Relaxed structures: RbK3Cu2As2

One point defect at a time was put into RbK3Cu2As2: As vacancy (8-fold site); Rb vacancy; H interstitial. The perfect cell has 32 atoms. Its lattice was held, and the atoms relaxed.

RbK3Cu2As2 (Pm), relaxed in r2SCAN (our DFT code):
{"group": "Pm", "cell": {"a": 6.183, "b": 5.91, "c": 6.532, "beta": 106.62}, "sites": [["As", "1a", 0.7474, 0, 0.4269], ["As", "1b", 0.2991, 0.5, 0.9367], ["Cu", "2c", 0.5257, 0.2515, 0.1814], ["K", "1a", 0.331, 0, 0.6726], ["K", "1b", 0.0551, 0.5, 0.3564], ["K", "1b", 0.7142, 0.5, 0.6856], ["Rb", "1a", 0.9861, 0, 0]]}

RbK3Cu2As2 (Pm), relaxed in PBEsol (our DFT code):
{"group": "Pm", "cell": {"a": 6.16, "b": 5.841, "c": 6.455, "beta": 106.61}, "sites": [["As", "1a", 0.7516, 0, 0.4287], ["As", "1b", 0.2951, 0.5, 0.9356], ["Cu", "2c", 0.5256, 0.2507, 0.181], ["K", "1a", 0.3336, 0, 0.671], ["K", "1b", 0.0534, 0.5, 0.3562], ["K", "1b", 0.7113, 0.5, 0.687], ["Rb", "1a", 0.9881, 0, 0.0004]]}

RbK3Cu2As2 (Pm), relaxed in vdW-DF3-opt1 (Quantum ESPRESSO):
{"group": "Pm", "cell": {"a": 6.091, "b": 5.811, "c": 6.403, "beta": 106.32}, "sites": [["As", "1a", 0.7553, 0, 0.4331], ["As", "1b", 0.2905, 0.5, 0.9301], ["Cu", "2c", 0.5256, 0.2515, 0.181], ["K", "1a", 0.3332, 0, 0.6696], ["K", "1b", 0.0561, 0.5, 0.3565], ["K", "1b", 0.712, 0.5, 0.6889], ["Rb", "1a", 0.9859, 0, 0.0007]]}

RbK3Cu2As2 (Pm), relaxed in r2SCAN+D4 (our DFT code):
{"group": "Pm", "cell": {"a": 6.157, "b": 5.873, "c": 6.503, "beta": 106.47}, "sites": [["As", "1a", 0.7489, 0, 0.428], ["As", "1b", 0.2975, 0.5, 0.9354], ["Cu", "2c", 0.5256, 0.2516, 0.1814], ["K", "1a", 0.3306, 0, 0.6713], ["K", "1b", 0.0561, 0.5, 0.3572], ["K", "1b", 0.7148, 0.5, 0.687], ["Rb", "1a", 0.9852, 0, 0.9993]]}

RbK3Cu2As2 (Pm), relaxed in HSE06 (our DFT code):
{"group": "Pm", "cell": {"a": 6.258, "b": 5.973, "c": 6.529, "beta": 106.36}, "sites": [["As", "1a", 0.7508, 0, 0.4257], ["As", "1b", 0.2962, 0.5, 0.9384], ["Cu", "2c", 0.5254, 0.2506, 0.181], ["K", "1a", 0.3326, 0, 0.668], ["K", "1b", 0.053, 0.5, 0.359], ["K", "1b", 0.7121, 0.5, 0.6895], ["Rb", "1a", 0.9888, 0, 0.9982]]}

A neutral Rb vacancy in RbK3Cu2As2 (Pm), 32-atom cell, spin-polarized, relaxed in r2SCAN (our DFT code):
31
Lattice="-4.3351 5.9103 -6.2448 4.3351 5.9103 6.2448 8.0316 0 -6.285" pbc="T T T"
As 4.11 5.91 -8.989
Cu 5.064 4.477 -7.47
Cu 5.064 7.343 -7.47
Rb 1.952 5.91 -6.226
As 5.929 3.026 -5.927
As 5.929 8.795 -5.927
K 9.141 2.768 -4.495
K 9.141 9.053 -4.495
K 2.994 2.946 -4.206
K 5.383 5.91 -4.21
K 2.994 8.875 -4.206
K -0.82 5.91 -4.121
As 8.524 5.91 -2.742
As 2.377 5.91 -2.627
K 6.437 2.898 -2.277
K 6.437 8.922 -2.277
K 0.289 2.588 -2.005
K 0.289 9.233 -2.005
Cu 9.398 4.354 -1.26
Cu 9.398 7.467 -1.26
Cu 3.362 1.52 -1.067
Cu 3.281 4.438 -1.086
Cu 3.281 7.383 -1.086
Cu 3.362 10.3 -1.067
Rb 0.055 5.91 -0.045
Rb 6.365 5.91 0.039
As 4.252 3.007 0.461
As 4.252 8.814 0.461
K 10.153 5.91 1.544
K 3.484 5.91 2.045
As 6.933 5.91 3.63

A neutral Rb vacancy in RbK3Cu2As2 (Pm), 32-atom cell, spin-polarized, relaxed in PBEsol (our DFT code):
31
Lattice="-4.3261 5.8408 -6.1772 4.3261 5.8408 6.1772 7.993 0 -6.2018" pbc="T T T"
As 4.05 5.841 -8.89
Cu 5.034 4.433 -7.377
Cu 5.034 7.249 -7.377
Rb 1.927 5.841 -6.149
As 5.924 2.997 -5.843
As 5.924 8.685 -5.843
K 9.116 2.726 -4.439
K 9.116 8.955 -4.439
K 3 2.909 -4.162
K 3 8.773 -4.162
K 5.34 5.841 -4.144
K -0.827 5.841 -4.043
As 8.464 5.841 -2.703
As 2.351 5.841 -2.598
K 6.408 2.859 -2.241
K 6.408 8.822 -2.241
K 0.296 2.541 -1.977
K 0.296 9.141 -1.977
Cu 9.356 4.289 -1.239
Cu 9.356 7.393 -1.239
Cu 3.265 4.378 -1.065
Cu 3.265 7.304 -1.065
Cu 3.35 1.495 -1.046
Cu 3.35 10.186 -1.046
Rb 0.047 5.841 -0.048
Rb 6.322 5.841 0.04
As 4.257 2.967 0.477
As 4.257 8.715 0.477
K 10.1 5.841 1.532
K 3.435 5.841 2.013
As 6.913 5.841 3.567

A neutral Rb vacancy in RbK3Cu2As2 (Pm), 32-atom cell, spin-polarized, relaxed in r2SCAN+D4 (our DFT code):
31
Lattice="-4.3248 5.8728 -6.2279 4.3248 5.8728 6.2279 7.989 0 -6.2517" pbc="T T T"
As 4.074 5.873 -8.958
Cu 5.036 4.447 -7.439
Cu 5.036 7.298 -7.439
Rb 1.939 5.873 -6.198
As 5.905 3.006 -5.891
As 5.905 8.74 -5.891
K 9.095 2.745 -4.486
K 9.095 9 -4.486
K 2.979 2.929 -4.194
K 5.349 5.873 -4.179
K 2.979 8.817 -4.194
K -0.824 5.873 -4.1
As 8.475 5.873 -2.727
As 2.349 5.873 -2.62
K 6.407 2.884 -2.266
K 6.407 8.862 -2.266
K 0.285 2.593 -2.012
K 0.285 9.153 -2.012
Cu 9.359 4.328 -1.242
Cu 9.359 7.417 -1.242
Cu 3.344 1.512 -1.057
Cu 3.266 4.413 -1.075
Cu 3.266 7.333 -1.075
Cu 3.344 10.234 -1.057
Rb 0.06 5.873 -0.031
Rb 6.341 5.873 0.052
As 4.244 2.989 0.472
As 4.244 8.757 0.472
K 10.092 5.873 1.572
K 3.481 5.873 2.066
As 6.894 5.873 3.622

A neutral Rb vacancy in RbK3Cu2As2 (Pm), 32-atom cell, spin-polarized, relaxed in HSE06 (our DFT code):
31
Lattice="-4.4132 5.9727 -6.268 4.4132 5.9727 6.268 8.1027 0 -6.2574" pbc="T T T"
As 4.143 5.973 -8.972
Cu 5.092 4.521 -7.432
Cu 5.092 7.424 -7.432
Rb 1.95 5.973 -6.229
As 6.003 3.054 -5.892
As 6.003 8.891 -5.892
K 9.244 2.785 -4.481
K 9.244 9.161 -4.481
K 3.051 2.977 -4.219
K 5.394 5.973 -4.156
K 3.051 8.968 -4.219
K -0.85 5.973 -4.093
As 8.576 5.973 -2.697
As 2.338 5.973 -2.612
K 6.561 2.946 -2.279
K 6.561 8.999 -2.279
K 0.249 2.723 -2.051
K 0.249 9.223 -2.051
Cu 9.513 4.409 -1.213
Cu 9.513 7.537 -1.213
Cu 3.31 4.497 -1.081
Cu 3.31 7.448 -1.081
Cu 3.371 1.538 -1.028
Cu 3.371 10.408 -1.028
Rb 0.01 5.973 0.001
Rb 6.422 5.973 0.07
As 4.324 3.04 0.456
As 4.324 8.906 0.456
K 10.49 5.973 1.483
K 3.463 5.973 2.075
As 6.905 5.973 3.747

A neutral H interstitial in RbK3Cu2As2 (Pm), 32-atom cell, relaxed in r2SCAN (our DFT code):
33
Lattice="-4.3351 5.9103 -6.2448 4.3351 5.9103 6.2448 8.0316 0 -6.285" pbc="T T T"
As 4.179 5.955 -8.973
Cu 5.126 4.476 -7.451
Cu 5.126 7.434 -7.451
Rb -4.206 5.955 -6.263
Rb 1.907 5.955 -6.332
As 6.099 3.002 -5.942
As 6.099 8.908 -5.942
K 3.042 3.004 -4.373
K 3.042 8.906 -4.373
K 5.39 0.045 -4.293
K 9.195 3.005 -4.32
K 5.395 5.955 -4.323
K 9.195 8.906 -4.32
K -0.824 5.955 -4.22
As 2.346 5.955 -2.84
As 8.466 5.955 -2.692
K 0.351 3.03 -2.28
K 6.464 3.012 -2.281
K 0.351 8.881 -2.28
K 6.464 8.898 -2.281
Cu 3.263 1.532 -1.182
Cu 9.444 4.473 -1.192
Cu 9.444 7.438 -1.192
Cu 3.263 10.379 -1.182
Cu 3.254 4.568 -1.116
Cu 3.254 7.343 -1.116
H 3.39 5.955 -0.248
Rb 0.175 5.955 -0.029
Rb 6.211 5.955 -0.001
As 4.169 2.989 0.369
As 4.169 8.921 0.369
K 3.534 5.955 2.236
As 6.704 5.955 3.51

A neutral H interstitial in RbK3Cu2As2 (Pm), 32-atom cell, relaxed in PBEsol (our DFT code):
33
Lattice="-4.3261 5.8408 -6.1772 4.3261 5.8408 6.1772 7.993 0 -6.2018" pbc="T T T"
As 4.128 5.885 -8.872
Cu 5.093 4.428 -7.353
Cu 5.093 7.343 -7.353
Rb 1.878 5.885 -6.254
As 6.086 2.968 -5.855
As 6.086 8.802 -5.855
K 3.043 2.968 -4.323
K 9.172 2.969 -4.267
K 5.349 5.885 -4.25
K 3.043 8.802 -4.323
K 9.172 8.802 -4.267
K -0.848 5.885 -4.162
As 2.311 5.885 -2.805
As 8.414 5.885 -2.662
K 0.348 2.991 -2.252
K 0.348 8.779 -2.252
K 6.445 2.976 -2.243
K 6.445 8.794 -2.243
Cu 3.244 1.525 -1.161
Cu 9.406 4.422 -1.164
Cu 9.406 7.348 -1.164
Cu 3.244 10.245 -1.161
Cu 3.239 4.489 -1.117
Cu 3.239 7.282 -1.117
H 3.426 5.885 -0.267
Rb 0.114 0.044 -0.021
Rb 0.159 5.885 -0.031
Rb 6.186 5.885 0.005
As 4.178 2.96 0.386
As 4.178 8.81 0.386
K 9.67 5.885 1.955
K 3.506 5.885 2.212
As 6.662 5.885 3.476

A neutral H interstitial in RbK3Cu2As2 (Pm), 32-atom cell, relaxed in vdW-DF3-opt1 (Quantum ESPRESSO):
33
Lattice="-4.2914 5.811 -6.1458 4.2914 5.811 6.1458 7.891 0 -6.144" pbc="T T T"
As 4.046 5.855 -8.832
Cu 5.02 4.401 -7.294
Cu 5.02 7.31 -7.294
Rb -4.158 5.855 -6.17
Rb 1.847 5.855 -6.218
As 6.028 2.952 -5.774
As 6.028 8.758 -5.774
K 3.003 2.95 -4.306
K 3.003 8.76 -4.306
K 5.282 0.044 -4.184
K 9.062 2.957 -4.228
K 5.282 5.855 -4.207
K 9.062 8.753 -4.228
K -0.85 5.855 -4.126
As 2.275 5.855 -2.805
As 8.295 5.855 -2.653
K 0.326 2.976 -2.237
K 6.35 2.958 -2.219
K 0.326 8.734 -2.237
K 6.35 8.752 -2.219
Cu 3.208 1.548 -1.152
Cu 3.208 10.162 -1.152
Cu 3.198 4.444 -1.103
Cu 9.297 4.396 -1.136
Cu 3.198 7.266 -1.103
Cu 9.297 7.314 -1.136
H 3.337 5.855 -0.25
Rb 0.175 5.855 -0.032
Rb 6.123 5.855 0.012
As 4.157 2.947 0.437
As 4.157 8.763 0.437
K 3.473 5.855 2.224
As 6.602 5.855 3.449

A neutral H interstitial in RbK3Cu2As2 (Pm), 32-atom cell, relaxed in r2SCAN+D4 (our DFT code):
33
Lattice="-4.3248 5.8728 -6.2279 4.3248 5.8728 6.2279 7.989 0 -6.2517" pbc="T T T"
As 4.141 5.917 -8.942
Cu 5.094 4.447 -7.417
Cu 5.094 7.387 -7.417
Rb 1.893 5.917 -6.302
Rb -4.19 5.917 -6.243
As 6.073 2.984 -5.906
As 6.073 8.851 -5.906
K 3.024 2.984 -4.364
K 3.024 8.851 -4.364
K 5.362 0.045 -4.265
K 9.149 2.987 -4.3
K 5.367 5.917 -4.293
K 9.149 8.848 -4.3
K -0.827 5.917 -4.195
As 2.33 5.917 -2.829
As 8.419 5.917 -2.678
K 0.341 3.01 -2.277
K 6.426 2.992 -2.269
K 0.341 8.825 -2.277
K 6.426 8.843 -2.269
Cu 3.248 1.53 -1.174
Cu 9.402 4.444 -1.176
Cu 9.402 7.391 -1.176
Cu 3.248 10.305 -1.174
Cu 3.238 4.529 -1.109
Cu 3.238 7.306 -1.109
H 3.373 5.917 -0.239
Rb 0.178 5.917 -0.024
Rb 6.188 5.917 0.009
As 4.16 2.969 0.386
As 4.16 8.866 0.386
K 3.521 5.917 2.238
As 6.679 5.917 3.503

A neutral H interstitial in RbK3Cu2As2 (Pm), 32-atom cell, relaxed in HSE06 (our DFT code):
33
Lattice="-4.4132 5.9727 -6.268 4.4132 5.9727 6.268 8.1027 0 -6.2574" pbc="T T T"
As 4.183 6.018 -8.964
Cu 5.164 4.528 -7.437
Cu 5.164 7.508 -7.437
Rb 1.883 6.018 -6.334
As 6.167 3.037 -5.928
As 6.167 8.999 -5.928
K 3.087 3.036 -4.379
K 3.087 9 -4.379
K 9.32 3.04 -4.323
K 5.424 6.018 -4.272
K 9.32 8.997 -4.323
K 5.413 0.045 -4.238
K -0.869 6.018 -4.223
As 2.335 6.018 -2.824
As 8.542 6.018 -2.648
K 6.567 3.049 -2.275
K 0.362 3.067 -2.297
K 0.362 8.969 -2.297
K 6.567 8.987 -2.275
Cu 3.29 1.562 -1.175
Cu 3.29 10.474 -1.175
Cu 9.554 4.521 -1.148
Cu 3.286 4.632 -1.097
Cu 3.286 7.404 -1.097
Cu 9.554 7.515 -1.148
H 3.367 6.018 -0.198
Rb 0.101 0.045 -0.005
Rb 0.155 6.018 -0.016
Rb 6.251 6.018 0.037
As 4.259 3.028 0.363
As 4.259 9.008 0.363
K 3.573 6.018 2.293
As 6.772 6.018 3.56
